Relaxed structures: GaAlAsSb

In GaAlAsSb at 4 GPa, every Ga atom was replaced by B or In. Each began in the structure of GaAlAsSb, and the atoms and the lattice relaxed at 4 GPa within its symmetry.

BAlAsSb (P3m1), at 4 GPa, relaxed in PBEsol (VASP):
{"group": "P3m1", "cell": {"a": 3.757, "c": 25.591}, "sites": [["Al", "1a", 0, 0, 0.0215], ["Al", "1a", 0, 0, 0.7386], ["Al", "1b", "1/3", "2/3", 0.6081], ["Al", "1b", "1/3", "2/3", 0.8691], ["As", "1a", 0, 0, 0.5714], ["As", "1a", 0, 0, 0.8329], ["As", "1b", "1/3", "2/3", 0.2332], ["As", "1b", "1/3", "2/3", 0.7022], ["B", "1a", 0, 0, 0.2566], ["B", "1a", 0, 0, 0.4902], ["B", "1b", "1/3", "2/3", 0.152], ["B", "1b", "1/3", "2/3", 0.3731], ["Sb", "1a", 0, 0, 0.1239], ["Sb", "1a", 0, 0, 0.3451], ["Sb", "1b", "1/3", "2/3", 0.4615], ["Sb", "1b", "1/3", "2/3", 0.9706]]}

InAlAsSb (P3m1), at 4 GPa, relaxed in PBEsol (VASP):
{"group": "P3m1", "cell": {"a": 4.206, "c": 27.964}, "sites": [["Al", "1a", 0, 0, 0.7492], ["Al", "1a", 0, 0, 0.9863], ["Al", "1b", "1/3", "2/3", 0.6382], ["Al", "1b", "1/3", "2/3", 0.8597], ["As", "1a", 0, 0, 0.6148], ["As", "1a", 0, 0, 0.8364], ["As", "1b", "1/3", "2/3", 0.2128], ["As", "1b", "1/3", "2/3", 0.7254], ["In", "1a", 0, 0, 0.2438], ["In", "1a", 0, 0, 0.5225], ["In", "1b", "1/3", "2/3", 0.1209], ["In", "1b", "1/3", "2/3", 0.3836], ["Sb", "1a", 0, 0, 0.0794], ["Sb", "1a", 0, 0, 0.3422], ["Sb", "1b", "1/3", "2/3", 0.4809], ["Sb", "1b", "1/3", "2/3", 0.9537]]}
